Relaxed structures: ScCu2InO4

The amount of N in ScCu2InO4 was varied, by putting it in place of one O atom (site 2 of 2) in cells of 32 and 8 atoms. In each cell the atoms and the lattice relaxed.

N substituting for O (site 2 of 2) in ScCu2InO4 (P-3m1), 6.25% N, spin-polarized, relaxed in LDA (VASP):
{"group": "P3m1", "cell": {"a": 6.445, "c": 11.352}, "sites": [["Cu", "1a", 0, 0, 0.754], ["Cu", "1b", "1/3", "2/3", 0.2478], ["Cu", "3d", 0.3559, 0.1779, 0.2435], ["Cu", "3d", 0.5006, 0.0012, 0.7549], ["In", "1c", "2/3", "1/3", 0.5009], ["In", "3d", 0.1644, 0.3287, 0.502], ["N", "1a", 0, 0, 0.5984], ["O", "1a", 0, 0, 0.9135], ["O", "1b", "1/3", "2/3", 0.0893], ["O", "1b", "1/3", "2/3", 0.4072], ["O", "3d", 0.0028, 0.5014, 0.9127], ["O", "3d", 0.3359, 0.168, 0.0858], ["O", "3d", 0.3396, 0.1698, 0.4011], ["O", "3d", 0.5006, 0.0012, 0.5966], ["Sc", "1c", "2/3", "1/3", 0.9963], ["Sc", "3d", 0.1668, 0.3335, 0.001]]}

N substituting for O (site 2 of 2) in ScCu2InO4 (P-3m1), 25% N, spin-polarized, relaxed in LDA (VASP):
8
Lattice="3.2191 0 0 -1.6095 2.7878 0 0 0 11.4111" pbc="T T T"
Sc 0 0 0.005
O 0 1.859 0.982
Cu 0 1.859 2.778
O 0 1.859 4.563
In 0 0 5.726
N 1.61 0.929 6.862
Cu 1.61 0.929 8.609
O 1.61 0.929 10.415
